Computed properties of CeHfN2 (P4/mmm)

This crystal was built from LaHfN2 (P4/mmm; itself made from HfN by substitution) by replacing La by Ce.

Method
PBEsol: plane-wave DFT (VASP), gave the structure
PET-OMat-S: machine-learned potential, relaxed for itself

Computing times, on virtual CPUs of a shared server
Method | k-points | One run
PBEsol (VASP) | 11×11×8 | 82 s on 1 CPU
SCAN (VASP) | 11×11×8 | 4.5 min on 1 CPU
PET-OMat-S | n/a | under 1 s on 1 CPU
One run is the wall time to compute the 4-atom cell from scratch, at fixed geometry with those k-points, plus any analysis of its bands, orbitals and charges, which differs between methods.

PBEsol: The 4f electrons are frozen in the core as in Lu3+, so there are no 4f levels or moments. The Fermi velocity is from interpolated bands, which at times puts it 10 to 20% too low. The density of states is a broadened average over interpolated bands, and can be 20% or more from the value at the Fermi level itself.

Structure
data_CeHfN2
_symmetry_space_group_name_H-M 'P4/mmm'
_symmetry_Int_Tables_number 123
_cell_length_a 3.363
_cell_length_b 3.363
_cell_length_c 4.738
_cell_angle_alpha 90
_cell_angle_beta 90
_cell_angle_gamma 90
loop_
_atom_site_label
_atom_site_fract_x
_atom_site_fract_y
_atom_site_fract_z
N1 0 0 0.5
N2 0.5 0.5 0
Ce1 0 0 0
Hf1 0.5 0.5 0.5

Stability
At 0 K, PET-OMat-S finds no imaginary vibration in a supercell of 32 atoms.

Properties
Property | PBEsol | PET-OMat-S
Formation energy (eV/atom) | −1.649 | −1.553
Volume per atom (Å³) | 13.39 | 13.79
Bulk modulus (GPa) | n/a | 196
Density of states at E_F (states/eV per atom) | 0.69 | n/a
Mean Fermi velocity (10⁵ m/s) | 4.1 | n/a

It has no band gap in PBEsol, and the states at the Fermi level are mainly Ce f and Hf d.